LiGdAg2 (P4/mmm)

This crystal was modelled from GdAg (Pm-3m) by replacing 50% of the Gd by Li in an ordered pattern.

Method
VASP relaxed the cell in PBEsol, with PBE PAW potentials (Li_sv, Ag, Gd), a 520 eV cutoff, Gaussian smearing of 0.1 eV. That geometry also served for PBEsol+U (ABINIT; with U = 6.0 eV on Gd f), r2SCAN (VASP) and all-electron LDA (Elk).

Computing times, on virtual CPUs of a shared Intel Xeon server
Method | k-points | One run
PBEsol (VASP) | 8×8×11 | not given
PBEsol+U (ABINIT) | 8×8×11 | 27 min on 12 CPUs
LDA (Elk) | 8×8×11 | not given
r2SCAN (VASP) | 8×8×11 | not given
One run is the wall time to compute the 4-atom cell from scratch, at fixed geometry with those k-points, plus any analysis of its bands, orbitals and charges, which differs between methods.

PBEsol: Without U the 4f levels lie too near the Fermi level. r2SCAN: Without U the 4f levels lie too near the Fermi level. LDA: The open 4f shell is treated as ordinary bands, which puts it at or too near the Fermi level, so gaps aren't realistic. The Fermi velocity is from interpolated bands, which at times puts it 10 to 20% too low. The density of states is a broadened average over interpolated bands, and can be 20% or more from the value at the Fermi level itself. The spins were started parallel, and another order may lie lower.

Structure
The crystal is tetragonal, P4/mmm (No. 123), with a = 4.953 Å, c = 3.366 Å. Its sites are Ag 2e (0, 1/2, 1/2); Li 1a (0, 0, 0); Gd 1c (1/2, 1/2, 0).

Properties
Property | Method and value
Formation energy (eV/atom) | PBEsol gives −0.137
Spin moment per atom (μB) | PBEsol gives 1.84, PBEsol+U gives 1.90, r2SCAN gives 1.94, LDA gives 1.81
Volume per atom (Å³) | PBEsol gives 20.64
Density of states at E_F (states/eV per atom) | PBEsol gives 0.71, PBEsol+U gives 0.57, r2SCAN gives 0.53, LDA gives 0.85
Mean Fermi velocity (10⁵ m/s) | PBEsol gives 4.7, PBEsol+U gives 5.8, r2SCAN gives 5.9, LDA gives 4.0

It has no band gap in PBEsol, and the states at the Fermi level are mainly Gd f and Gd d. The machine-learned potential SevenNet-0 has no result, as it relaxes the crystal to another structure.